Relaxed structures: SrPt4As6

In SrPt4As6, one As atom in 24 (site 2 of 3) was replaced by Si or Sn. All runs used one cell of 44 atoms, in which the atoms and the lattice relaxed.

SrPt4As6 (C2/c), relaxed in r2SCAN+D3(BJ):
{"group": "C2/c", "cell": {"a": 8.589, "b": 8.335, "c": 11.98, "beta": 90.93}, "sites": [["As", "8f", 0.1159, 0.4813, 0.1918], ["As", "8f", 0.1311, 0.2463, 0.4455], ["As", "8f", 0.2484, 0.3709, 0.9436], ["Pt", "4a", 0, 0, 0], ["Pt", "4b", 0, 0.5, 0], ["Pt", "8f", 0.215, 0.21, 0.2504], ["Sr", "4e", 0, 0.0951, 0.75]]}

Si substituting for As (site 2 of 3) in SrPt4As6 (C2/c), 1 in 24, relaxed in r2SCAN:
44
Lattice="-0.0074 8.3501 0.0158 8.6467 -0.0076 0.0046 -4.1307 -4.1941 -12.0475" pbc="T T T"
Pt 0.196 -4.194 -12.041
Pt 0.195 -0.017 -12.027
As -1.008 -2.077 -11.415
As 2.354 -1.1 -11.36
As 3.364 2.098 -11.358
As -1.988 3.097 -11.37
As -3.164 0.14 -9.741
As 1.144 4.324 -9.72
Sr 4.468 4.954 -9.055
Pt -1.711 -1.763 -9.034
Pt 2.012 -1.767 -9.022
Sr 0.141 0.777 -9.034
Pt -2.322 2.416 -9.03
Pt 2.598 2.416 -9.024
As 3.46 0.145 -8.327
As -0.873 4.322 -8.317
As 1.247 -2.073 -6.679
As -2.064 -1.092 -6.698
As 5.566 2.101 -6.676
As 2.253 3.079 -6.684
Pt 0.099 -0.015 -6.027
Pt 4.42 -0.02 -6.02
Pt 0.093 4.158 -6.005
Pt 4.416 4.155 -6.007
As -1.052 2.039 -5.361
As 2.257 1.054 -5.338
As 6.578 5.229 -5.317
As 3.267 6.212 -5.342
As 5.371 -0.176 -3.703
As 1.055 3.998 -3.687
Sr 0.051 -0.795 -3.011
Pt 1.887 1.747 -2.959
Pt 6.826 1.734 -3.013
Sr 4.357 3.362 -2.983
Pt 2.501 5.913 -2.996
Pt 6.228 5.908 -2.978
As 3.346 -0.161 -2.289
As 7.686 3.988 -2.287
As 6.488 1.082 -0.675
Si 1.136 2.072 -0.678
As 2.166 5.234 -0.66
As 5.478 6.238 -0.634
Pt 0.015 0.047 -0.037
Pt 0.016 4.137 0

Si substituting for As (site 2 of 3) in SrPt4As6 (C2/c), 1 in 24, relaxed in PBEsol:
44
Lattice="-0.0085 8.3121 0.0158 8.5937 -0.0088 -0.0036 -4.0934 -4.1744 -11.9758" pbc="T T T"
Pt 0.207 -4.175 -11.973
Pt 0.205 -0.019 -11.959
As -0.987 -2.072 -11.348
As 2.347 -1.085 -11.298
As 3.371 2.085 -11.293
As -1.969 3.095 -11.304
As -3.124 0.145 -9.686
As 1.157 4.31 -9.67
Pt -1.668 -1.743 -8.982
Pt 1.989 -1.747 -8.973
Sr 0.151 0.806 -8.986
Pt -2.321 2.417 -8.977
Pt 2.613 2.417 -8.975
Sr 4.45 4.963 -9.013
As 3.437 0.152 -8.279
As -0.87 4.308 -8.265
As -2.042 -1.075 -6.658
As 1.236 -2.064 -6.647
As 5.529 2.089 -6.648
As 2.248 3.076 -6.649
Pt 0.105 -0.015 -5.993
Pt 4.4 -0.02 -5.989
Pt 0.098 4.14 -5.97
Pt 4.395 4.136 -5.978
As 2.247 1.038 -5.308
As -1.03 2.031 -5.323
As 6.54 5.193 -5.293
As 3.262 6.184 -5.31
As 5.351 -0.183 -3.69
As 1.061 3.974 -3.67
Sr 0.053 -0.824 -2.994
Pt 6.808 1.712 -3.001
Sr 4.332 3.315 -2.97
Pt 2.509 5.874 -2.98
Pt 6.17 5.868 -2.967
Pt 1.856 1.725 -2.948
As 3.317 -0.168 -2.274
As 7.629 3.964 -2.276
As 6.45 1.064 -0.676
Si 1.11 2.067 -0.684
As 2.155 5.199 -0.657
As 5.434 6.21 -0.639
Pt 0.014 0.043 -0.038
Pt 0.012 4.122 0.003

Si substituting for As (site 2 of 3) in SrPt4As6 (C2/c), 1 in 24, relaxed in r2SCAN+D3(BJ):
44
Lattice="-0.0075 8.3128 0.0159 8.5956 -0.0078 0.002 -4.1026 -4.1755 -11.9831" pbc="T T T"
Pt 0.198 -4.176 -11.978
Pt 0.197 -0.017 -11.963
As -0.998 -2.07 -11.356
As 2.344 -1.096 -11.301
As 3.351 2.087 -11.3
As -1.973 3.083 -11.31
As -3.14 0.136 -9.688
As 1.143 4.301 -9.669
Pt -1.691 -1.756 -8.987
Pt 1.998 -1.759 -8.975
Sr 0.144 0.782 -8.986
Pt -2.312 2.404 -8.981
Pt 2.592 2.405 -8.978
Sr 4.445 4.939 -9.01
As 3.441 0.142 -8.284
As -0.867 4.299 -8.273
As -2.05 -1.087 -6.662
As 1.24 -2.065 -6.643
As 5.533 2.09 -6.642
As 2.242 3.066 -6.65
Pt 0.101 -0.015 -5.995
Pt 4.396 -0.02 -5.989
Pt 0.094 4.139 -5.973
Pt 4.391 4.137 -5.977
As 2.246 1.049 -5.31
As -1.042 2.031 -5.333
As 6.541 5.205 -5.291
As 3.252 6.185 -5.316
As 5.342 -0.173 -3.685
As 1.051 3.983 -3.668
Sr 0.051 -0.8 -2.997
Pt 6.791 1.726 -3
Sr 4.331 3.339 -2.967
Pt 2.492 5.886 -2.981
Pt 6.186 5.881 -2.963
Pt 1.87 1.738 -2.945
As 3.325 -0.158 -2.278
As 7.638 3.973 -2.277
As 6.449 1.076 -0.673
Si 1.126 2.065 -0.674
As 2.153 5.21 -0.656
As 5.443 6.211 -0.631
Pt 0.015 0.045 -0.038
Pt 0.014 4.12 0.001

Sn substituting for As (site 2 of 3) in SrPt4As6 (C2/c), 1 in 24, relaxed in r2SCAN:
44
Lattice="-0.0071 8.3948 0.0253 8.6739 -0.0073 -0.0347 -4.0891 -4.2302 -12.0897" pbc="T T T"
Pt 0.246 -4.226 -12.098
Pt 0.25 -0.017 -12.082
Pt 4.542 0.03 -12.095
Pt 4.507 4.069 -12.071
As 2.418 -1.114 -11.427
As 3.322 2.074 -11.381
As -1.948 3.092 -11.394
As -0.826 -2.086 -11.345
As -3.142 0.151 -9.76
As 1.178 4.335 -9.752
Pt 2.07 -1.79 -9.08
Sr 0.168 0.749 -9.074
Pt 2.606 2.414 -9.059
Sr 4.516 4.95 -9.072
Pt -1.685 -1.782 -9.036
Pt -2.284 2.421 -9.045
As 3.505 0.136 -8.388
As -0.843 4.338 -8.338
As 1.283 -2.089 -6.728
As -2.049 -1.112 -6.709
As 5.615 2.108 -6.724
As 2.292 3.106 -6.731
Pt 0.126 -0.028 -6.071
Pt 4.47 -0.033 -6.084
Pt 0.123 4.178 -6.03
Pt 4.462 4.17 -6.039
As 2.303 1.037 -5.465
As -1.019 2.038 -5.37
As 6.634 5.248 -5.364
As 3.311 6.236 -5.374
As 5.424 -0.178 -3.757
As 1.093 4.015 -3.722
Pt 1.992 1.737 -3.161
Sr 0.076 -0.787 -3.014
Pt 6.869 1.739 -3.045
Sr 4.408 3.409 -2.999
Pt 2.523 5.949 -3.019
Pt 6.278 5.947 -3.03
As 3.392 -0.162 -2.354
As 7.73 4.026 -2.335
As 6.501 1.069 -0.698
Sn 1.153 2.065 -0.718
As 2.161 5.287 -0.664
As 5.453 6.272 -0.692

Sn substituting for As (site 2 of 3) in SrPt4As6 (C2/c), 1 in 24, relaxed in PBEsol:
44
Lattice="-0.0102 8.3589 0.0267 8.62 -0.0105 -0.0463 -4.0457 -4.2127 -12.0165" pbc="T T T"
Pt 0.26 -4.212 -12.033
Pt 0.261 -0.021 -12.019
Pt 4.528 0.031 -12.032
Pt 4.492 4.041 -11.999
As 2.414 -1.104 -11.368
As -0.795 -2.085 -11.274
As 3.318 2.053 -11.315
As -1.923 3.087 -11.325
As -3.098 0.155 -9.704
As 1.191 4.321 -9.7
Pt -1.642 -1.762 -8.983
Pt 2.049 -1.773 -9.034
Sr 0.182 0.776 -9.028
Pt -2.277 2.421 -8.989
Pt 2.621 2.415 -9.007
Sr 4.499 4.959 -9.024
As 3.486 0.141 -8.343
As -0.838 4.325 -8.285
As 1.275 -2.08 -6.697
As -2.023 -1.095 -6.667
As 5.58 2.096 -6.697
As 2.288 3.107 -6.693
Pt 4.454 -0.035 -6.055
Pt 0.134 -0.027 -6.037
Pt 0.13 4.16 -5.994
Pt 4.443 4.15 -6.01
As 2.297 1.022 -5.443
As -0.992 2.03 -5.33
As 6.599 5.211 -5.343
As 3.308 6.209 -5.34
As 5.407 -0.184 -3.746
As 1.1 3.99 -3.703
Pt 1.962 1.712 -3.152
Sr 0.079 -0.816 -2.99
Pt 6.854 1.717 -3.034
Sr 4.384 3.358 -2.992
Pt 2.531 5.911 -3.002
Pt 6.218 5.907 -3.023
As 3.365 -0.169 -2.343
As 7.673 4.002 -2.329
As 6.464 1.048 -0.701
Sn 1.132 2.057 -0.721
As 2.147 5.254 -0.662
As 5.402 6.245 -0.706

Sn substituting for As (site 2 of 3) in SrPt4As6 (C2/c), 1 in 24, relaxed in r2SCAN+D3(BJ):
44
Lattice="-0.0078 8.3588 0.026 8.6238 -0.008 -0.0383 -4.0599 -4.2129 -12.027" pbc="T T T"
Pt 0.249 -4.21 -12.038
Pt 0.253 -0.018 -12.022
Pt 4.521 0.029 -12.035
Pt 4.485 4.048 -12.01
As 2.409 -1.112 -11.371
As -0.815 -2.081 -11.288
As 3.306 2.061 -11.324
As -1.931 3.077 -11.335
As -3.118 0.146 -9.708
As 1.177 4.313 -9.702
Pt -1.667 -1.776 -8.99
Pt 2.057 -1.784 -9.035
Sr 0.172 0.752 -9.03
Pt -2.272 2.409 -8.997
Pt 2.6 2.402 -9.013
Sr 4.494 4.934 -9.028
As 3.488 0.132 -8.347
As -0.836 4.316 -8.295
As 1.277 -2.081 -6.694
As -2.034 -1.108 -6.674
As 5.584 2.097 -6.691
As 2.281 3.094 -6.696
Pt 4.448 -0.033 -6.055
Pt 0.127 -0.028 -6.04
Pt 0.125 4.16 -5.998
Pt 4.439 4.151 -6.009
As 2.293 1.033 -5.44
As -1.008 2.03 -5.342
As 6.599 5.225 -5.339
As 3.296 6.21 -5.347
As 5.396 -0.174 -3.74
As 1.09 4.001 -3.702
Pt 1.976 1.729 -3.146
Sr 0.077 -0.79 -2.999
Pt 6.836 1.732 -3.033
Sr 4.384 3.387 -2.984
Pt 2.515 5.924 -3.004
Pt 6.237 5.921 -3.016
As 3.372 -0.158 -2.344
As 7.685 4.011 -2.327
As 6.463 1.063 -0.697
Sn 1.143 2.057 -0.715
As 2.147 5.264 -0.661
As 5.418 6.246 -0.692
